Relaxed structures: RuNi2Cu2

In RuNi2Cu2, every Ru atom was replaced by Co or Ir. Each began in the structure of RuNi2Cu2, and the atoms and the lattice relaxed within its symmetry.

RuNi2Cu2 (Imm2), relaxed in PBEsol (VASP):
{"group": "Imm2", "cell": {"a": 2.509, "b": 3.62, "c": 12.569}, "sites": [["Cu", "2a", 0, 0, 0.4033], ["Cu", "2a", 0, 0, 0.5956], ["Ni", "2a", 0, 0, 0.7994], ["Ni", "2a", 0, 0, 0.9995], ["Ru", "2a", 0, 0, 0.2021]]}

CoNi2Cu2 (Imm2), spin-polarized, relaxed in PBEsol (VASP):
{"group": "Imm2", "cell": {"a": 2.473, "b": 3.512, "c": 12.368}, "sites": [["Co", "2a", 0, 0, 0.2019], ["Cu", "2a", 0, 0, 0.4004], ["Cu", "2a", 0, 0, 0.5995], ["Ni", "2a", 0, 0, 0.0011], ["Ni", "2a", 0, 0, 0.797]]}

IrNi2Cu2 (Imm2), spin-polarized, relaxed in PBEsol (VASP):
{"group": "Imm2", "cell": {"a": 2.561, "b": 3.58, "c": 12.667}, "sites": [["Cu", "2a", 0, 0, 0.4033], ["Cu", "2a", 0, 0, 0.5948], ["Ir", "2a", 0, 0, 0.2016], ["Ni", "2a", 0, 0, 0.8017], ["Ni", "2a", 0, 0, 0.9985]]}

CoNi2Cu2 (Imm2), held on the lattice of RuNi2Cu2, spin-polarized, relaxed in r2SCAN (VASP):
{"group": "Imm2", "cell": {"a": 2.516, "b": 3.641, "c": 12.618}, "sites": [["Co", "2a", 0, 0, 0.2017], ["Cu", "2a", 0, 0, 0.4006], ["Cu", "2a", 0, 0, 0.5986], ["Ni", "2a", 0, 0, 0.0013], ["Ni", "2a", 0, 0, 0.7977]]}

CoNi2Cu2 (Imm2), held on the lattice of RuNi2Cu2, spin-polarized, relaxed in PBEsol (VASP):
{"group": "Imm2", "cell": {"a": 2.509, "b": 3.62, "c": 12.569}, "sites": [["Co", "2a", 0, 0, 0.2021], ["Cu", "2a", 0, 0, 0.4004], ["Cu", "2a", 0, 0, 0.5994], ["Ni", "2a", 0, 0, 0.0015], ["Ni", "2a", 0, 0, 0.7965]]}
